Relaxed structures: GaTaO4

One point defect at a time was put into GaTaO4: O vacancy (next to 2 Ga and 1 Ta); Ta-on-Ga antisite; Ga-on-Ta antisite. The perfect cell has 24 atoms. Its lattice was held, and the atoms relaxed.

GaTaO4 (Pnc2), relaxed in r2SCAN+rVV10:
{"group": "Pnc2", "cell": {"a": 4.921, "b": 4.63, "c": 5.556}, "sites": [["Ga", "2a", 0, 0, 0.9978], ["O", "4c", 0.178, 0.2305, 0.2771], ["O", "4c", 0.3281, 0.7245, 0.5559], ["Ta", "2b", 0.5, 0, 0.3545]]}

A neutral O vacancy (next to 2 Ga and 1 Ta) in GaTaO4 (Pnc2), 24-atom cell, relaxed in HSE06:
23
Lattice="-4.9348 4.6371 0 4.9348 4.6371 0 0 -4.6371 -5.5783" pbc="T T T"
O 1.625 -1.063 -5.251
O 3.278 1.111 -5.256
O -3.331 -0.957 -5.216
O -1.672 1.065 -5.225
O -0.821 -1.093 -4.012
O 0.833 1.078 -4.001
O -0.854 3.669 -3.989
Ta -2.296 -0.109 -3.598
Ta 2.414 -0.003 -3.606
Ga -4.666 1.809 -3.151
Ga -0.031 2.352 -2.764
O -1.667 1.302 -2.48
O 3.285 1.283 -2.485
O -3.304 3.367 -2.457
O 1.595 3.396 -2.496
O 0.839 1.3 -1.179
O -0.895 3.404 -1.197
O 3.965 3.484 -1.185
O 0.861 5.906 -1.181
Ta 2.525 2.331 -0.868
Ta -2.526 2.377 -0.817
Ga -0.063 0.022 -0.064
Ga 0.025 4.641 -0.021

A neutral O vacancy (next to 2 Ga and 1 Ta) in GaTaO4 (Pnc2), 24-atom cell, relaxed in PBEsol:
23
Lattice="-4.9401 4.6416 0 4.9401 4.6416 0 0 -4.6416 -5.5651" pbc="T T T"
O 1.627 -1.067 -5.234
O -3.336 -0.951 -5.188
O -1.677 1.067 -5.197
O 3.282 1.111 -5.235
O -0.805 -1.111 -4.012
O 0.833 1.084 -4.002
O -0.858 3.67 -3.991
Ta -2.281 -0.122 -3.57
Ta 2.414 -0.001 -3.588
Ga -4.656 1.806 -3.171
Ga -0.037 2.356 -2.757
O -1.672 1.309 -2.464
O 3.293 1.288 -2.474
O 1.586 3.399 -2.482
O -3.319 3.363 -2.449
O 0.843 1.301 -1.183
O -0.903 3.412 -1.202
O 3.967 3.506 -1.214
O 0.859 5.909 -1.187
Ta 2.536 2.332 -0.862
Ta -2.539 2.383 -0.803
Ga -0.063 0.026 -0.062
Ga 0.026 4.641 -0.026

A neutral O vacancy (next to 2 Ga and 1 Ta) in GaTaO4 (Pnc2), 24-atom cell, relaxed in r2SCAN:
23
Lattice="-4.9315 4.6387 0 4.9315 4.6387 0 0 -4.6387 -5.5757" pbc="T T T"
O 3.279 1.11 -5.251
O 1.62 -1.063 -5.248
O -3.334 -0.956 -5.209
O -1.665 1.065 -5.218
O -0.813 -1.103 -4.016
O 0.832 1.085 -4.006
O -0.857 3.661 -3.993
Ta -2.291 -0.112 -3.584
Ta 2.411 -0.002 -3.593
Ga -4.655 1.815 -3.16
Ga -0.033 2.352 -2.761
O -1.662 1.304 -2.474
O 3.295 1.287 -2.484
O -3.319 3.362 -2.458
O 1.586 3.397 -2.491
O 0.841 1.296 -1.186
O -0.899 3.411 -1.203
O 3.967 3.497 -1.198
O 0.856 5.902 -1.189
Ta 2.53 2.334 -0.861
Ta -2.53 2.377 -0.807
Ga -0.06 0.026 -0.058
Ga 0.023 4.641 -0.022

A neutral O vacancy (next to 2 Ga and 1 Ta) in GaTaO4 (Pnc2), 24-atom cell, relaxed in r2SCAN+rVV10:
23
Lattice="-4.9211 4.6302 0 4.9211 4.6302 0 0 -4.6302 -5.5565" pbc="T T T"
O 1.614 -1.062 -5.226
O -3.329 -0.954 -5.183
O -1.656 1.061 -5.193
O 3.274 1.107 -5.227
O -0.807 -1.111 -4.008
O 0.832 1.087 -3.997
O -0.86 3.645 -3.988
Ta -2.282 -0.116 -3.559
Ta 2.405 -0.001 -3.573
Ga -4.641 1.819 -3.163
Ga -0.034 2.349 -2.754
O -1.658 1.306 -2.46
O 3.297 1.287 -2.474
O 1.576 3.39 -2.475
O -3.325 3.353 -2.448
O 0.845 1.291 -1.187
O -0.902 3.408 -1.207
O 3.954 3.505 -1.212
O 0.852 5.888 -1.19
Ta 2.529 2.33 -0.852
Ta -2.529 2.371 -0.799
Ga -0.057 0.027 -0.056
Ga 0.021 4.63 -0.025

A neutral Ta-on-Ga antisite in GaTaO4 (Pnc2), 24-atom cell, relaxed in HSE06:
24
Lattice="-4.9348 4.6371 0 4.9348 4.6371 0 0 -4.6371 -5.5783" pbc="T T T"
O 1.738 -1.203 -5.352
Ta 0.165 0.042 -5.372
O 3.251 1.065 -5.304
O -3.292 -1.03 -5.249
O -1.661 1.032 -5.23
O -0.857 -1.043 -4.001
O -0.843 3.645 -4.035
O -4.078 1.088 -3.926
O 0.765 1.247 -3.877
Ta 2.31 -0.053 -3.78
Ta -2.536 0.066 -3.582
Ga 4.891 2.329 -2.753
Ga -0.079 2.502 -2.788
O -1.657 1.31 -2.47
O 3.288 1.259 -2.548
O -3.316 3.357 -2.479
O 1.621 3.4 -2.452
O 4.07 3.315 -1.246
O -0.831 3.391 -1.183
O 0.823 1.185 -1.14
O 0.88 5.896 -1.149
Ta 2.461 2.109 -0.99
Ta -2.435 2.4 -0.839
Ga -0.087 9.178 -0.006

A neutral Ta-on-Ga antisite in GaTaO4 (Pnc2), 24-atom cell, relaxed in PBEsol:
24
Lattice="-4.9401 4.6416 0 4.9401 4.6416 0 0 -4.6416 -5.5651" pbc="T T T"
Ga -0.078 4.559 -5.562
Ta 0.146 0.04 -5.374
O 1.735 -1.187 -5.335
O 3.26 1.062 -5.284
O -3.3 -1.032 -5.23
O -1.657 1.028 -5.224
O -0.858 -1.056 -3.996
O -0.85 3.64 -4.016
O -4.085 1.085 -3.939
O 0.771 1.233 -3.877
Ta 2.325 -0.052 -3.755
Ta -2.529 0.058 -3.573
Ga 4.904 2.324 -2.751
Ga -0.073 2.491 -2.768
O -1.659 1.317 -2.46
O 3.295 1.258 -2.55
O -3.322 3.36 -2.47
O 1.623 3.403 -2.442
O 0.812 1.203 -1.152
O 4.076 3.326 -1.242
O -0.837 3.413 -1.169
O 0.872 5.896 -1.159
Ta 2.467 2.123 -0.986
Ta -2.44 2.397 -0.834

A neutral Ta-on-Ga antisite in GaTaO4 (Pnc2), 24-atom cell, relaxed in r2SCAN:
24
Lattice="-4.9315 4.6387 0 4.9315 4.6387 0 0 -4.6387 -5.5757" pbc="T T T"
O 1.735 -1.201 -5.35
Ta 0.159 0.043 -5.374
O 3.256 1.064 -5.298
O -3.297 -1.028 -5.245
O -1.657 1.033 -5.226
O -0.857 -1.053 -4.001
O -0.842 3.637 -4.031
O -4.081 1.091 -3.938
O 0.772 1.253 -3.884
Ta 2.315 -0.057 -3.767
Ta -2.533 0.064 -3.574
Ga 4.89 2.326 -2.753
Ga -0.076 2.494 -2.778
O -1.651 1.313 -2.467
O 3.291 1.256 -2.55
O -3.321 3.358 -2.476
O 1.615 3.402 -2.448
O 0.813 1.19 -1.153
O 4.07 3.324 -1.246
O -0.833 3.403 -1.182
O 0.876 5.893 -1.16
Ta 2.463 2.112 -0.985
Ta -2.434 2.401 -0.832
Ga -0.083 9.189 -0.002

A neutral Ta-on-Ga antisite in GaTaO4 (Pnc2), 24-atom cell, relaxed in r2SCAN+rVV10:
24
Lattice="-4.9211 4.6302 0 4.9211 4.6302 0 0 -4.6302 -5.5565" pbc="T T T"
Ta 0.159 0.044 -5.359
O 1.727 -1.207 -5.324
O 3.251 1.06 -5.277
O -3.294 -1.024 -5.221
O -1.651 1.031 -5.202
O -0.859 -1.055 -3.989
O -0.841 3.625 -4.017
O -4.074 1.09 -3.936
O 0.776 1.258 -3.877
Ta 2.311 -0.059 -3.751
Ta -2.527 0.063 -3.556
Ga -0.074 2.486 -2.765
Ga 4.881 2.319 -2.748
O 3.29 1.25 -2.54
O -1.644 1.312 -2.454
O -3.318 3.352 -2.462
O 1.609 3.396 -2.432
O 0.808 1.188 -1.161
O 4.059 3.322 -1.245
O -0.833 3.403 -1.179
O 0.876 5.879 -1.167
Ta 2.46 2.108 -0.98
Ta -2.428 2.399 -0.825
Ga -0.082 9.177 -0.001

A neutral Ga-on-Ta antisite in GaTaO4 (Pnc2), 24-atom cell, spin-polarized, relaxed in HSE06:
24
Lattice="-4.9348 4.6371 0 4.9348 4.6371 0 0 -4.6371 -5.5783" pbc="T T T"
O -3.238 -1.09 -5.29
O 1.618 -1.047 -5.258
O 3.316 1.047 -5.258
O -1.697 1.09 -5.29
O -0.782 -1.043 -3.963
O -4.153 1.043 -3.963
O 0.807 0.987 -4.016
O -0.807 3.65 -4.016
Ga -2.467 0 -3.651
Ta 2.467 0 -3.646
Ga 0 2.319 -2.84
Ga 0 6.956 -2.597
O -1.627 1.299 -2.512
O 3.3 1.266 -2.504
O 1.627 3.338 -2.512
O -3.3 3.371 -2.504
O 0.843 1.228 -1.187
O -0.843 3.409 -1.187
O 4.063 3.372 -1.228
O 0.872 5.902 -1.228
Ta -2.382 2.286 -0.892
Ta 2.382 2.351 -0.892
Ga -0.049 4.741 -0.049
Ga 0.049 9.171 -0.049

A neutral Ga-on-Ta antisite in GaTaO4 (Pnc2), 24-atom cell, spin-polarized, relaxed in PBEsol:
24
Lattice="-4.9401 4.6416 0 4.9401 4.6416 0 0 -4.6416 -5.5651" pbc="T T T"
Ga -4.875 -0.025 -5.553
Ga -0.065 0.025 -5.553
O -3.269 -1.087 -5.284
O -1.671 1.087 -5.284
O 1.622 -1.032 -5.233
O 3.318 1.032 -5.233
O -0.825 -1.034 -3.997
O -4.115 1.034 -3.997
O 0.845 1.04 -4.009
O -0.845 3.601 -4.009
Ga -2.47 0 -3.657
Ta 2.47 0 -3.598
Ga 0 2.321 -2.785
Ga 0 6.962 -2.775
O -1.636 1.283 -2.476
O 3.304 1.281 -2.483
O -3.304 3.361 -2.483
O 1.636 3.358 -2.476
O 0.866 1.247 -1.222
O -0.866 3.394 -1.222
O 4.098 3.392 -1.23
O 0.842 5.891 -1.23
Ta -2.438 2.268 -0.857
Ta 2.438 2.374 -0.857

A neutral Ga-on-Ta antisite in GaTaO4 (Pnc2), 24-atom cell, spin-polarized, relaxed in r2SCAN:
24
Lattice="-4.9315 4.6387 0 4.9315 4.6387 0 0 -4.6387 -5.5757" pbc="T T T"
O -3.237 -1.092 -5.287
O -1.695 1.092 -5.287
O 1.615 -1.041 -5.249
O 3.316 1.041 -5.249
O -0.783 -1.029 -3.975
O -4.148 1.029 -3.975
O 0.801 0.997 -4.011
O -0.801 3.641 -4.011
Ga -2.466 0 -3.654
Ta 2.466 0 -3.626
Ga 0 2.319 -2.807
Ga 0 6.958 -2.645
O -1.632 1.297 -2.508
O 3.304 1.268 -2.5
O 1.632 3.342 -2.508
O -3.304 3.37 -2.5
O 0.848 1.233 -1.202
O -0.848 3.405 -1.202
O 4.074 3.381 -1.228
O 0.857 5.896 -1.228
Ta -2.398 2.269 -0.885
Ta 2.398 2.369 -0.885
Ga -4.871 4.556 -0.039
Ga -0.06 4.721 -0.039

A neutral Ga-on-Ta antisite in GaTaO4 (Pnc2), 24-atom cell, spin-polarized, relaxed in r2SCAN+rVV10:
24
Lattice="-4.9211 4.6302 0 4.9211 4.6302 0 0 -4.6302 -5.5565" pbc="T T T"
O -3.232 -1.089 -5.263
O -1.69 1.089 -5.263
O 1.607 -1.04 -5.225
O 3.314 1.04 -5.225
O -0.783 -1.033 -3.967
O -4.138 1.033 -3.967
O 0.801 1 -4
O -0.801 3.63 -4
Ga -2.461 0 -3.644
Ta 2.461 0 -3.608
Ga 0 2.315 -2.798
Ga 0 6.945 -2.643
O -1.627 1.291 -2.497
O 3.3 1.267 -2.485
O 1.627 3.34 -2.497
O -3.3 3.363 -2.485
O 0.848 1.23 -1.204
O -0.848 3.4 -1.204
O 4.065 3.381 -1.228
O 0.856 5.879 -1.228
Ta -2.397 2.263 -0.879
Ta 2.397 2.367 -0.879
Ga -4.861 4.551 -0.04
Ga -0.061 4.71 -0.04
